Relaxed structures: C12H12Br2Cl2CuN2

In C12H12Br2Cl2CuN2, every Cu atom was replaced by Ag or Au. Each began in the structure of C12H12Br2Cl2CuN2, and the atoms and the lattice relaxed within its symmetry.

C12H12Br2Cl2CuN2 (P-1), spin-polarized, relaxed in r2SCAN+D3(BJ):
{"group": "P-1", "cell": {"a": 6.141, "b": 7.288, "c": 9.45, "alpha": 103.99, "beta": 91.12, "gamma": 114.74}, "sites": [["Br", "2i", 0.399, 0.7804, 0.6243], ["C", "2i", 0.063, 0.1135, 0.7476], ["C", "2i", 0.1432, 0.2274, 0.6464], ["C", "2i", 0.2303, 0.1355, 0.8589], ["C", "2i", 0.3409, 0.7047, 0.0136], ["C", "2i", 0.4644, 0.6222, 0.238], ["C", "2i", 0.4743, 0.2709, 0.87], ["Cl", "2i", 0.1679, 0.4504, 0.2386], ["Cu", "1h", 0.5, 0.5, 0.5], ["H", "2i", 0.0208, 0.2185, 0.558], ["H", "2i", 0.1274, 0.9921, 0.2634], ["H", "2i", 0.1737, 0.0458, 0.9387], ["H", "2i", 0.2225, 0.7731, 0.0622], ["H", "2i", 0.2246, 0.5398, 0.9592], ["H", "2i", 0.4251, 0.7808, 0.9301], ["N", "2i", 0.378, 0.3559, 0.6534]]}

C12H12Br2Cl2CuN2 (P-1), spin-polarized, relaxed in HSE06+D3(BJ):
{"group": "P-1", "cell": {"a": 6.119, "b": 7.347, "c": 9.474, "alpha": 75.06, "beta": 88.59, "gamma": 65.42}, "sites": [["Br", "2i", 0.3769, 0.223, 0.6248], ["C", "2i", 0.0529, 0.8855, 0.7467], ["C", "2i", 0.0852, 0.7728, 0.6459], ["C", "2i", 0.0931, 0.1361, 0.1423], ["C", "2i", 0.1595, 0.375, 0.239], ["C", "2i", 0.2037, 0.2696, 0.1313], ["C", "2i", 0.3638, 0.2946, 0.0145], ["Cl", "2i", 0.2857, 0.5444, 0.2393], ["Cu", "1g", 0, 0.5, 0.5], ["H", "2i", 0.1247, 0.0478, 0.0625], ["H", "2i", 0.1398, 0.9896, 0.7356], ["H", "2i", 0.1997, 0.7815, 0.5578], ["H", "2i", 0.3159, 0.458, 0.9608], ["H", "2i", 0.3544, 0.22, 0.9309], ["H", "2i", 0.4494, 0.773, 0.9382], ["N", "2i", 0.0228, 0.3536, 0.3469]]}

C12H12Br2Cl2AgN2 (P-1), relaxed in rVV10:
{"group": "P-1", "cell": {"a": 6.163, "b": 7.258, "c": 9.706, "alpha": 73.09, "beta": 88.95, "gamma": 66.89}, "sites": [["Ag", "1g", 0, 0.5, 0.5], ["Br", "2i", 0.4207, 0.2143, 0.6252], ["C", "2i", 0.0625, 0.9002, 0.7571], ["C", "2i", 0.0852, 0.1247, 0.1347], ["C", "2i", 0.0951, 0.7871, 0.6591], ["C", "2i", 0.1539, 0.3677, 0.2275], ["C", "2i", 0.1973, 0.2625, 0.1227], ["C", "2i", 0.3588, 0.2905, 0.0086], ["Cl", "2i", 0.2854, 0.5414, 0.2273], ["H", "2i", 0.1178, 0.0353, 0.0581], ["H", "2i", 0.1508, 0.0071, 0.7456], ["H", "2i", 0.2109, 0.7976, 0.5733], ["H", "2i", 0.3174, 0.4575, 0.954], ["H", "2i", 0.3471, 0.2176, 0.9261], ["H", "2i", 0.4561, 0.781, 0.9422], ["N", "2i", 0.0155, 0.3429, 0.333]]}

C12H12Br2Cl2AgN2 (P-1), relaxed in HSE06+D3(BJ):
{"group": "P-1", "cell": {"a": 6.176, "b": 7.32, "c": 9.66, "alpha": 73.36, "beta": 88.85, "gamma": 66.9}, "sites": [["Ag", "1g", 0, 0.5, 0.5], ["Br", "2i", 0.4032, 0.2165, 0.6263], ["C", "2i", 0.0559, 0.8954, 0.7554], ["C", "2i", 0.0891, 0.7832, 0.6581], ["C", "2i", 0.0903, 0.1293, 0.1369], ["C", "2i", 0.1561, 0.369, 0.2298], ["C", "2i", 0.2002, 0.2651, 0.1253], ["C", "2i", 0.3598, 0.2939, 0.0115], ["Cl", "2i", 0.2841, 0.5392, 0.2293], ["H", "2i", 0.1229, 0.0412, 0.0601], ["H", "2i", 0.1428, 0.001, 0.7441], ["H", "2i", 0.2041, 0.794, 0.5727], ["H", "2i", 0.3165, 0.4583, 0.9576], ["H", "2i", 0.3496, 0.2217, 0.9292], ["H", "2i", 0.4572, 0.7743, 0.9396], ["N", "2i", 0.0188, 0.3448, 0.3342]]}

C12H12Br2Cl2AuN2 (P-1), relaxed in rVV10:
{"group": "P-1", "cell": {"a": 6.273, "b": 7.136, "c": 9.656, "alpha": 73.37, "beta": 88.86, "gamma": 67.07}, "sites": [["Au", "1g", 0, 0.5, 0.5], ["Br", "2i", 0.4278, 0.2051, 0.624], ["C", "2i", 0.0671, 0.8929, 0.7556], ["C", "2i", 0.0797, 0.128, 0.1358], ["C", "2i", 0.0956, 0.7776, 0.6575], ["C", "2i", 0.1562, 0.3732, 0.2279], ["C", "2i", 0.1943, 0.2647, 0.1233], ["C", "2i", 0.3546, 0.2885, 0.0087], ["Cl", "2i", 0.2923, 0.5442, 0.2263], ["H", "2i", 0.1096, 0.0358, 0.0595], ["H", "2i", 0.1577, 0.9988, 0.7436], ["H", "2i", 0.2101, 0.7848, 0.5713], ["H", "2i", 0.317, 0.457, 0.953], ["H", "2i", 0.3423, 0.2126, 0.9269], ["H", "2i", 0.4641, 0.7848, 0.9416], ["N", "2i", 0.0184, 0.3513, 0.3346]]}

C12H12Br2Cl2AuN2 (P-1), relaxed in HSE06+D3(BJ):
{"group": "P-1", "cell": {"a": 6.278, "b": 7.205, "c": 9.614, "alpha": 73.33, "beta": 88.61, "gamma": 66.8}, "sites": [["Au", "1g", 0, 0.5, 0.5], ["Br", "2i", 0.4086, 0.209, 0.6258], ["C", "2i", 0.0618, 0.8873, 0.7526], ["C", "2i", 0.0834, 0.1332, 0.1389], ["C", "2i", 0.0899, 0.7737, 0.6551], ["C", "2i", 0.1584, 0.3736, 0.2308], ["C", "2i", 0.1972, 0.2668, 0.1267], ["C", "2i", 0.356, 0.2907, 0.0123], ["Cl", "2i", 0.29, 0.5422, 0.2276], ["H", "2i", 0.1119, 0.0439, 0.0619], ["H", "2i", 0.1519, 0.9911, 0.7405], ["H", "2i", 0.2035, 0.7811, 0.569], ["H", "2i", 0.3151, 0.4568, 0.9555], ["H", "2i", 0.3465, 0.2139, 0.9317], ["H", "2i", 0.4647, 0.7785, 0.9382], ["N", "2i", 0.0218, 0.3527, 0.3366]]}
